Relaxed structures: V2Au3

Films of V2Au3 with (110) faces were cut to different thicknesses. Each has the bulk's composition, and bare surfaces. The in-plane lattice was held at the bulk's, and all atoms relaxed.

The (110) surface of V2Au3 (P4/nmm), 4.6 Å film, spin-polarized, not the ground state, relaxed in PBEsol:
20
Lattice="14.3962 0 0 0 4.6481 0 0 0 15.3248" pbc="T T F"
Au 6.479 1.162 6.32
Au 7.918 3.486 6.32
Au 3.675 1.162 6.366
Au 12.253 1.162 6.372
Au 2.143 3.486 6.372
Au 10.721 3.486 6.366
V 9.322 1.162 6.707
V 5.075 3.486 6.707
V 0.701 1.162 6.844
V 13.696 3.486 6.844
V 13.696 1.162 8.481
V 0.701 3.486 8.481
V 5.075 1.162 8.617
V 9.322 3.486 8.617
Au 2.143 1.162 8.953
Au 7.918 1.162 9.005
Au 10.721 1.162 8.959
Au 3.675 3.486 8.959
Au 6.479 3.486 9.005
Au 12.253 3.486 8.953

The (110) surface of V2Au3 (P4/nmm), 4.6 Å film, spin-polarized, not the ground state, relaxed in r2SCAN (doubtful):
20
Lattice="14.764 0 0 0 4.6812 0 0 0 15.3248" pbc="T T F"
Au 3.732 1.17 6.346
Au 12.624 1.17 6.306
Au 2.14 3.511 6.306
Au 11.032 3.511 6.346
Au 6.595 1.17 6.379
Au 8.169 3.511 6.379
V 9.63 1.17 6.557
V 5.133 3.511 6.557
V 0.716 1.17 6.842
V 14.048 3.511 6.842
V 14.048 1.17 8.483
V 0.716 3.511 8.483
V 5.133 1.17 8.768
V 9.63 3.511 8.768
Au 8.169 1.17 8.946
Au 6.595 3.511 8.946
Au 2.14 1.17 9.019
Au 11.032 1.17 8.979
Au 3.732 3.511 8.979
Au 12.624 3.511 9.019

The (110) surface of V2Au3 (P4/nmm), 7.0 Å film, spin-polarized, not the ground state, relaxed in PBEsol (doubtful):
30
Lattice="14.3962 0 0 0 4.6481 0 0 0 17.6497" pbc="T T F"
Au 3.656 1.162 6.429
Au 6.44 1.162 6.391
Au 7.957 3.486 6.391
Au 10.74 3.486 6.429
V 9.349 1.162 6.539
Au 12.345 1.162 6.464
Au 2.051 3.486 6.464
V 5.047 3.486 6.539
V 0.668 1.162 6.78
V 13.728 3.486 6.78
Au 2.195 1.162 8.825
V 5.055 1.162 8.825
Au 7.942 1.162 8.825
Au 10.728 1.162 8.825
V 13.766 1.162 8.825
V 0.63 3.486 8.825
Au 3.668 3.486 8.825
Au 6.454 3.486 8.825
V 9.341 3.486 8.825
Au 12.201 3.486 8.825
V 0.668 1.162 10.869
V 13.728 3.486 10.869
V 9.349 1.162 11.111
V 5.047 3.486 11.111
Au 3.656 1.162 11.22
Au 12.345 1.162 11.186
Au 2.051 3.486 11.186
Au 10.74 3.486 11.22
Au 6.44 1.162 11.258
Au 7.957 3.486 11.258

The (110) surface of V2Au3 (P4/nmm), 7.0 Å film, spin-polarized, not the ground state, relaxed in r2SCAN (doubtful):
30
Lattice="14.764 0 0 0 4.6812 0 0 0 17.6497" pbc="T T F"
Au 3.738 1.17 6.374
Au 6.589 1.17 6.352
Au 12.673 1.17 6.419
Au 2.091 3.511 6.419
Au 8.175 3.511 6.352
Au 11.026 3.511 6.374
V 9.603 1.17 6.477
V 5.161 3.511 6.477
V 0.716 1.17 6.691
V 14.048 3.511 6.691
Au 2.221 1.17 8.825
V 5.177 1.17 8.825
Au 8.16 1.17 8.825
Au 11.001 1.17 8.825
V 14.064 1.17 8.825
V 0.7 3.511 8.825
Au 3.763 3.511 8.825
Au 6.604 3.511 8.825
V 9.587 3.511 8.825
Au 12.543 3.511 8.825
V 0.716 1.17 10.958
V 14.048 3.511 10.958
V 9.603 1.17 11.173
Au 12.673 1.17 11.231
Au 2.091 3.511 11.231
V 5.161 3.511 11.173
Au 3.738 1.17 11.276
Au 6.589 1.17 11.297
Au 8.175 3.511 11.297
Au 11.026 3.511 11.276

The (110) surface of V2Au3 (P4/nmm), 9.3 Å film, spin-polarized, not the ground state, relaxed in PBEsol:
40
Lattice="14.3962 0 0 0 4.6481 0 0 0 19.9745" pbc="T T F"
Au 3.633 1.162 6.439
Au 6.445 1.162 6.359
Au 7.951 3.486 6.359
Au 10.763 3.486 6.439
V 9.34 1.162 6.52
Au 12.332 1.162 6.463
Au 2.064 3.486 6.463
V 5.056 3.486 6.52
V 0.651 1.162 6.814
V 13.745 3.486 6.814
V 5.048 1.162 8.735
V 13.74 1.162 8.742
V 0.657 3.486 8.742
V 9.349 3.486 8.735
Au 7.953 1.162 8.825
Au 10.705 1.162 8.81
Au 3.691 3.486 8.81
Au 6.443 3.486 8.825
Au 2.125 1.162 8.907
Au 12.271 3.486 8.907
Au 6.443 1.162 11.149
Au 12.271 1.162 11.067
Au 2.125 3.486 11.067
Au 7.953 3.486 11.149
V 0.657 1.162 11.233
Au 3.691 1.162 11.165
V 9.349 1.162 11.24
V 5.048 3.486 11.24
Au 10.705 3.486 11.165
V 13.74 3.486 11.233
V 13.745 1.162 13.161
V 0.651 3.486 13.161
Au 2.064 1.162 13.511
V 5.056 1.162 13.454
Au 10.763 1.162 13.536
Au 3.633 3.486 13.536
V 9.34 3.486 13.454
Au 12.332 3.486 13.511
Au 7.951 1.162 13.615
Au 6.445 3.486 13.615

The (110) surface of V2Au3 (P4/nmm), 9.3 Å film, spin-polarized, not the ground state, relaxed in r2SCAN (doubtful):
40
Lattice="14.764 0 0 0 4.6812 0 0 0 19.9745" pbc="T T F"
Au 6.596 1.17 6.332
Au 8.168 3.511 6.332
Au 3.726 1.17 6.359
V 9.607 1.17 6.442
Au 12.666 1.17 6.395
Au 2.098 3.511 6.395
V 5.157 3.511 6.442
Au 11.038 3.511 6.359
V 0.734 1.17 6.664
V 14.03 3.511 6.664
V 14.066 1.17 8.731
V 0.698 3.511 8.731
V 5.169 1.17 8.761
Au 8.176 1.17 8.807
Au 11.006 1.17 8.795
Au 3.758 3.511 8.795
Au 6.588 3.511 8.807
V 9.595 3.511 8.761
Au 2.138 1.17 8.892
Au 12.626 3.511 8.892
Au 12.626 1.17 11.082
Au 2.138 3.511 11.082
V 0.698 1.17 11.243
Au 3.758 1.17 11.18
Au 6.588 1.17 11.168
V 9.595 1.17 11.213
V 5.169 3.511 11.213
Au 8.176 3.511 11.168
Au 11.006 3.511 11.18
V 14.066 3.511 11.243
V 14.03 1.17 13.31
V 0.734 3.511 13.31
V 5.157 1.17 13.532
V 9.607 3.511 13.532
Au 2.098 1.17 13.58
Au 8.168 1.17 13.642
Au 11.038 1.17 13.615
Au 3.726 3.511 13.615
Au 6.596 3.511 13.642
Au 12.666 3.511 13.58
